Relaxed structures: WPt

In WPt, every Pt atom was replaced by Co, Ni or Ru. Each began in the structure of WPt, and the atoms and the lattice relaxed within its symmetry.

WPt (Pmma), relaxed in PBEsol (our DFT code):
{"group": "Pmma", "cell": {"a": 4.47, "b": 2.731, "c": 4.932}, "sites": [["Pt", "2f", 0.25, 0.5, 0.3366], ["W", "2e", 0.25, 0, 0.836]]}

WPt (Pmma), relaxed in MS-PBEl (VASP):
{"group": "Pmma", "cell": {"a": 4.469, "b": 2.727, "c": 4.934}, "sites": [["Pt", "2f", 0.25, 0.5, 0.3373], ["W", "2e", 0.25, 0, 0.836]]}

WPt (Pmma), relaxed in HSEsol+SOC (our DFT code):
{"group": "Pmma", "cell": {"a": 4.439, "b": 2.712, "c": 4.921}, "sites": [["Pt", "2f", 0.25, 0.5, 0.339], ["W", "2e", 0.25, 0, 0.8375]]}

WCo (Pmma), relaxed in MS-PBEl (VASP):
{"group": "Pmma", "cell": {"a": 4.256, "b": 2.634, "c": 4.549}, "sites": [["Co", "2f", 0.25, 0.5, 0.328], ["W", "2e", 0.25, 0, 0.8135]]}

WCo (Pmma), relaxed in HSEsol+SOC (our DFT code):
{"group": "Pmma", "cell": {"a": 4.216, "b": 2.608, "c": 4.512}, "sites": [["Co", "2f", 0.25, 0.5, 0.3273], ["W", "2e", 0.25, 0, 0.8109]]}

WCo (Pmma), relaxed in vdW-DF2 (SIESTA):
{"group": "Pmma", "cell": {"a": 4.374, "b": 2.726, "c": 4.688}, "sites": [["Co", "2f", 0.25, 0.5, 0.3278], ["W", "2e", 0.25, 0, 0.8155]]}

WNi (Pmma), unstable to distortion according to a learned potential, relaxed in MS-PBEl (VASP):
{"group": "Pmma", "cell": {"a": 4.262, "b": 2.631, "c": 4.625}, "sites": [["Ni", "2f", 0.25, 0.5, 0.3421], ["W", "2e", 0.25, 0, 0.8241]]}

WNi (Pmma), unstable to distortion according to a learned potential, relaxed in HSEsol+SOC (our DFT code):
{"group": "Pmma", "cell": {"a": 4.222, "b": 2.606, "c": 4.613}, "sites": [["Ni", "2f", 0.25, 0.5, 0.3444], ["W", "2e", 0.25, 0, 0.8235]]}

WNi (Pmma), unstable to distortion according to a learned potential, relaxed in vdW-DF2 (SIESTA):
{"group": "Pmma", "cell": {"a": 4.387, "b": 2.723, "c": 4.773}, "sites": [["Ni", "2f", 0.25, 0.5, 0.3427], ["W", "2e", 0.25, 0, 0.827]]}

WRu (Pmma), relaxed in MS-PBEl (VASP):
{"group": "Pmma", "cell": {"a": 4.4, "b": 2.819, "c": 4.724}, "sites": [["Ru", "2f", 0.25, 0.5, 0.313], ["W", "2e", 0.25, 0, 0.8129]]}

WRu (Pmma), relaxed in HSEsol+SOC (our DFT code):
{"group": "Pmma", "cell": {"a": 4.332, "b": 2.826, "c": 4.677}, "sites": [["Ru", "2f", 0.25, 0.5, 0.3102], ["W", "2e", 0.25, 0, 0.8071]]}

WRu (Pmma), relaxed in vdW-DF2 (SIESTA):
{"group": "Pmma", "cell": {"a": 4.521, "b": 2.901, "c": 4.882}, "sites": [["Ru", "2f", 0.25, 0.5, 0.3125], ["W", "2e", 0.25, 0, 0.8158]]}

WRu (Pmma), held on the lattice of WPt, relaxed in PBEsol (our DFT code):
{"group": "Pmma", "cell": {"a": 4.47, "b": 2.731, "c": 4.932}, "sites": [["Ru", "2f", 0.25, 0.5, 0.3199], ["W", "2e", 0.25, 0, 0.8246]]}

WRu (Pmma), held on the lattice of WPt, relaxed in r2SCAN (VASP):
{"group": "Pmma", "cell": {"a": 4.492, "b": 2.742, "c": 4.974}, "sites": [["Ru", "2f", 0.25, 0.5, 0.3186], ["W", "2e", 0.25, 0, 0.824]]}

WRu (Pmma), held on the lattice of WPt, relaxed in MS-PBEl (VASP):
{"group": "Pmma", "cell": {"a": 4.469, "b": 2.727, "c": 4.934}, "sites": [["Ru", "2f", 0.25, 0.5, 0.3207], ["W", "2e", 0.25, 0, 0.8244]]}

WRu (Pmma), held on the lattice of WPt, relaxed in HSEsol+SOC (our DFT code):
{"group": "Pmma", "cell": {"a": 4.439, "b": 2.712, "c": 4.922}, "sites": [["Ru", "2f", 0.25, 0.5, 0.3152], ["W", "2e", 0.25, 0, 0.8213]]}

WRu (Pmma), held on the lattice of WPt, relaxed in HSE06 (our DFT code):
{"group": "Pmma", "cell": {"a": 4.467, "b": 2.726, "c": 4.962}, "sites": [["Ru", "2f", 0.25, 0.5, 0.3111], ["W", "2e", 0.25, 0, 0.8193]]}

WRu (Pmma), held on the lattice of WPt, relaxed in vdW-DF2 (SIESTA):
{"group": "Pmma", "cell": {"a": 4.618, "b": 2.832, "c": 5.108}, "sites": [["Ru", "2f", 0.25, 0.5, 0.3158], ["W", "2e", 0.25, 0, 0.8257]]}
